Relaxed structures: Ti3Mo2C2N3

Hydrostatic pressure was applied to Ti3Mo2C2N3. The atoms and the lattice relaxed at each pressure.

Ti3Mo2C2N3 (R3m), unstable to distortion according to a learned potential, relaxed in PBEsol (VASP):
{"group": "R3m", "cell": {"a": 2.999, "c": 37.439}, "sites": [["C", "3a", 0, 0, 0.1006], ["C", "3a", 0, 0, 0.7], ["Mo", "3a", 0, 0, 0.0007], ["Mo", "3a", 0, 0, 0.2003], ["N", "3a", 0, 0, 0.2971], ["N", "3a", 0, 0, 0.4994], ["N", "3a", 0, 0, 0.9021], ["Ti", "3a", 0, 0, 0.4002], ["Ti", "3a", 0, 0, 0.6002], ["Ti", "3a", 0, 0, 0.7995]]}

Ti3Mo2C2N3 (R3m), at 4 GPa, relaxed in r2SCAN (VASP):
{"group": "R3m", "cell": {"a": 3.008, "c": 37.636}, "sites": [["C", "3a", 0, 0, 0.2998], ["C", "3a", 0, 0, 0.8993], ["Mo", "3a", 0, 0, 0.7998], ["Mo", "3a", 0, 0, 0.9987], ["N", "3a", 0, 0, 0.0977], ["N", "3a", 0, 0, 0.501], ["N", "3a", 0, 0, 0.7033], ["Ti", "3a", 0, 0, 0.2006], ["Ti", "3a", 0, 0, 0.3998], ["Ti", "3a", 0, 0, 0.6]]}

Ti3Mo2C2N3 (R3m), at 4 GPa, relaxed in PBEsol (VASP):
{"group": "R3m", "cell": {"a": 2.986, "c": 37.284}, "sites": [["C", "3a", 0, 0, 0.1006], ["C", "3a", 0, 0, 0.7001], ["Mo", "3a", 0, 0, 0.0006], ["Mo", "3a", 0, 0, 0.2003], ["N", "3a", 0, 0, 0.2971], ["N", "3a", 0, 0, 0.4993], ["N", "3a", 0, 0, 0.9021], ["Ti", "3a", 0, 0, 0.4002], ["Ti", "3a", 0, 0, 0.6002], ["Ti", "3a", 0, 0, 0.7995]]}

Ti3Mo2C2N3 (R3m), at 8 GPa, relaxed in r2SCAN (VASP):
{"group": "R3m", "cell": {"a": 2.996, "c": 37.486}, "sites": [["C", "3a", 0, 0, 0.1007], ["C", "3a", 0, 0, 0.7002], ["Mo", "3a", 0, 0, 0.0012], ["Mo", "3a", 0, 0, 0.2002], ["N", "3a", 0, 0, 0.2967], ["N", "3a", 0, 0, 0.499], ["N", "3a", 0, 0, 0.9023], ["Ti", "3a", 0, 0, 0.4001], ["Ti", "3a", 0, 0, 0.6002], ["Ti", "3a", 0, 0, 0.7994]]}

Ti3Mo2C2N3 (R3m), at 8 GPa, relaxed in PBEsol (VASP):
{"group": "R3m", "cell": {"a": 2.975, "c": 37.14}, "sites": [["C", "3a", 0, 0, 0.1006], ["C", "3a", 0, 0, 0.7001], ["Mo", "3a", 0, 0, 0.0006], ["Mo", "3a", 0, 0, 0.2003], ["N", "3a", 0, 0, 0.2972], ["N", "3a", 0, 0, 0.4993], ["N", "3a", 0, 0, 0.9021], ["Ti", "3a", 0, 0, 0.4002], ["Ti", "3a", 0, 0, 0.6002], ["Ti", "3a", 0, 0, 0.7995]]}

Ti3Mo2C2N3 (R3m), at 12 GPa, relaxed in r2SCAN (VASP):
{"group": "R3m", "cell": {"a": 2.984, "c": 37.343}, "sites": [["C", "3a", 0, 0, 0.1007], ["C", "3a", 0, 0, 0.7003], ["Mo", "3a", 0, 0, 0.0011], ["Mo", "3a", 0, 0, 0.2002], ["N", "3a", 0, 0, 0.2968], ["N", "3a", 0, 0, 0.4989], ["N", "3a", 0, 0, 0.9024], ["Ti", "3a", 0, 0, 0.4001], ["Ti", "3a", 0, 0, 0.6002], ["Ti", "3a", 0, 0, 0.7994]]}

Ti3Mo2C2N3 (R3m), at 12 GPa, relaxed in PBEsol (VASP):
{"group": "R3m", "cell": {"a": 2.963, "c": 37.003}, "sites": [["C", "3a", 0, 0, 0.2998], ["C", "3a", 0, 0, 0.8995], ["Mo", "3a", 0, 0, 0.7997], ["Mo", "3a", 0, 0, 0.9995], ["N", "3a", 0, 0, 0.0979], ["N", "3a", 0, 0, 0.5008], ["N", "3a", 0, 0, 0.7028], ["Ti", "3a", 0, 0, 0.2005], ["Ti", "3a", 0, 0, 0.3998], ["Ti", "3a", 0, 0, 0.5997]]}

Ti3Mo2C2N3 (R3m), at 16 GPa, relaxed in r2SCAN (VASP):
{"group": "R3m", "cell": {"a": 2.973, "c": 37.209}, "sites": [["C", "3a", 0, 0, 0.1006], ["C", "3a", 0, 0, 0.7003], ["Mo", "3a", 0, 0, 0.001], ["Mo", "3a", 0, 0, 0.2002], ["N", "3a", 0, 0, 0.2968], ["N", "3a", 0, 0, 0.4989], ["N", "3a", 0, 0, 0.9024], ["Ti", "3a", 0, 0, 0.4001], ["Ti", "3a", 0, 0, 0.6002], ["Ti", "3a", 0, 0, 0.7994]]}

Ti3Mo2C2N3 (R3m), at 16 GPa, relaxed in PBEsol (VASP):
{"group": "R3m", "cell": {"a": 2.953, "c": 36.87}, "sites": [["C", "3a", 0, 0, 0.2997], ["C", "3a", 0, 0, 0.8995], ["Mo", "3a", 0, 0, 0.7997], ["Mo", "3a", 0, 0, 0.9995], ["N", "3a", 0, 0, 0.0978], ["N", "3a", 0, 0, 0.5009], ["N", "3a", 0, 0, 0.7028], ["Ti", "3a", 0, 0, 0.2005], ["Ti", "3a", 0, 0, 0.3998], ["Ti", "3a", 0, 0, 0.5997]]}
